Computed properties of W2MoS3O6 (Cmmm)

This crystal was derived from W2MoO9 (Cmmm; itself made from WO3 by substitution) by replacing 33.3% of the O by S in an ordered pattern.

Method
Structure relaxed by PBEsol in the program VASP. Relaxed separately: the machine-learned potential PET-MAD-S 1.6.

Computing times, on virtual CPUs of a shared server
Method | k-points | One run
PBEsol (VASP) | 5×5×9 | 2.8 min on 4 CPUs
PET-MAD-S 1.6 | n/a | under 1 s on 1 CPU
One run is the wall time to compute the 12-atom cell from scratch, at fixed geometry with those k-points, plus any analysis of its bands, orbitals and charges, which differs between methods.

A machine-learned potential finds that this structure, once disturbed, distorts and gains at least 168 meV per atom. The density of states is a broadened average over interpolated bands, and can be 20% or more from the value at the Fermi level itself. The formation energy's elemental references include the S8 molecule.

Properties
Property | Method and value
Formation energy (eV/atom) | PBEsol gives −1.203
Volume per atom (Å³) | PBEsol gives 18.18, PET-MAD-S 1.6 gives 18.15
Bulk modulus (GPa) | PET-MAD-S 1.6 gives 125
Density of states within 0.4 eV of E_F (states/eV per atom) | PBEsol gives 0.31

It has no band gap in PBEsol, and the states at the Fermi level are mainly O p and S p.

Stability
At 0 K, PET-MAD-S 1.6 finds it unstable, with imaginary vibration at the zone centre (down to 465i cm⁻¹).

Structure
data_W2MoS3O6
_symmetry_space_group_name_H-M 'Cmmm'
_symmetry_Int_Tables_number 65
_cell_length_a 8.485
_cell_length_b 12.408
_cell_length_c 4.145
_cell_angle_alpha 90
_cell_angle_beta 90
_cell_angle_gamma 90
loop_
_atom_site_label
_atom_site_fract_x
_atom_site_fract_y
_atom_site_fract_z
O1 0.3451 0.1147 0
S1 0 0.1629 0
S2 0 0.5 0.5
O2 0.25 0.25 0.5
Mo1 0 0.5 0
W1 0.25 0.25 0